Relaxed structures: TaV2

A uniaxial stress strained TaV2 along [001]. Positive strain is tensile. The atoms and the rest of the lattice relaxed, so that the only stress is the imposed one.

TaV2 (Fd-3m), relaxed in r2SCAN+D3(BJ)+SOC (our DFT code):
{"group": "Fd-3m", "origin": 2, "cell": {"a": 7.056}, "sites": [["Ta", "8b", 0.125, 0.125, 0.625], ["V", "16c", 0, 0, 0]]}

TaV2 (Fd-3m), -1% uniaxial strain along [001], relaxed in r2SCAN (our DFT code):
{"group": "I4_1/amd", "origin": 2, "cell": {"a": 5.042, "c": 7.03}, "sites": [["Ta", "4b", 0, 0.25, 0.375], ["V", "8c", 0, 0, 0]]}

TaV2 (Fd-3m), -1% uniaxial strain along [001], relaxed in PBEsol (our DFT code):
{"group": "I4_1/amd", "origin": 2, "cell": {"a": 5.006, "c": 6.98}, "sites": [["Ta", "4b", 0, 0.25, 0.375], ["V", "8c", 0, 0, 0]]}

TaV2 (Fd-3m), -1% uniaxial strain along [001], relaxed in r2SCAN+D3(BJ)+SOC (our DFT code):
{"group": "I4_1/amd", "origin": 2, "cell": {"a": 5.009, "c": 6.986}, "sites": [["Ta", "4b", 0, 0.25, 0.375], ["V", "8c", 0, 0, 0]]}

TaV2 (Fd-3m), +1% uniaxial strain along [001], relaxed in r2SCAN (our DFT code):
{"group": "I4_1/amd", "origin": 2, "cell": {"a": 5.001, "c": 7.172}, "sites": [["Ta", "4b", 0, 0.25, 0.375], ["V", "8c", 0, 0, 0]]}

TaV2 (Fd-3m), +1% uniaxial strain along [001], relaxed in PBEsol (our DFT code):
{"group": "I4_1/amd", "origin": 2, "cell": {"a": 4.966, "c": 7.121}, "sites": [["Ta", "4b", 0, 0.25, 0.375], ["V", "8c", 0, 0, 0]]}

TaV2 (Fd-3m), +1% uniaxial strain along [001], relaxed in r2SCAN+D3(BJ)+SOC (our DFT code):
{"group": "I4_1/amd", "origin": 2, "cell": {"a": 4.971, "c": 7.127}, "sites": [["Ta", "4b", 0, 0.25, 0.375], ["V", "8c", 0, 0, 0]]}

TaV2 (Fd-3m), +2% uniaxial strain along [001], relaxed in r2SCAN (our DFT code):
{"group": "I4_1/amd", "origin": 2, "cell": {"a": 4.983, "c": 7.243}, "sites": [["Ta", "4b", 0, 0.25, 0.375], ["V", "8c", 0, 0, 0]]}

TaV2 (Fd-3m), +2% uniaxial strain along [001], relaxed in PBEsol (our DFT code):
{"group": "I4_1/amd", "origin": 2, "cell": {"a": 4.948, "c": 7.191}, "sites": [["Ta", "4b", 0, 0.25, 0.375], ["V", "8c", 0, 0, 0]]}

TaV2 (Fd-3m), +2% uniaxial strain along [001], relaxed in LDA (VASP):
{"group": "I4_1/amd", "origin": 2, "cell": {"a": 4.907, "c": 7.134}, "sites": [["Ta", "4b", 0, 0.25, 0.375], ["V", "8c", 0, 0, 0]]}

TaV2 (Fd-3m), +2% uniaxial strain along [001], relaxed in r2SCAN+D3(BJ)+SOC (our DFT code):
{"group": "I4_1/amd", "origin": 2, "cell": {"a": 4.954, "c": 7.198}, "sites": [["Ta", "4b", 0, 0.25, 0.375], ["V", "8c", 0, 0, 0]]}

TaV2 (Fd-3m), +2% uniaxial strain along [001], relaxed in AM05 (SIESTA):
{"group": "I4_1/amd", "origin": 2, "cell": {"a": 4.956, "c": 7.204}, "sites": [["Ta", "4b", 0, 0.25, 0.375], ["V", "8c", 0, 0, 0]]}

TaV2 (Fd-3m), +2% uniaxial strain along [001], other dimensions held, relaxed in r2SCAN (our DFT code):
{"group": "I4_1/amd", "origin": 2, "cell": {"a": 5.021, "c": 7.243}, "sites": [["Ta", "4b", 0, 0.25, 0.375], ["V", "8c", 0, 0, 0]]}

TaV2 (Fd-3m), +2% uniaxial strain along [001], other dimensions held, relaxed in PBEsol (our DFT code):
{"group": "I4_1/amd", "origin": 2, "cell": {"a": 4.985, "c": 7.191}, "sites": [["Ta", "4b", 0, 0.25, 0.375], ["V", "8c", 0, 0, 0]]}

TaV2 (Fd-3m), +2% uniaxial strain along [001], other dimensions held, relaxed in r2SCAN+D3(BJ)+SOC (our DFT code):
{"group": "I4_1/amd", "origin": 2, "cell": {"a": 4.99, "c": 7.198}, "sites": [["Ta", "4b", 0, 0.25, 0.375], ["V", "8c", 0, 0, 0]]}
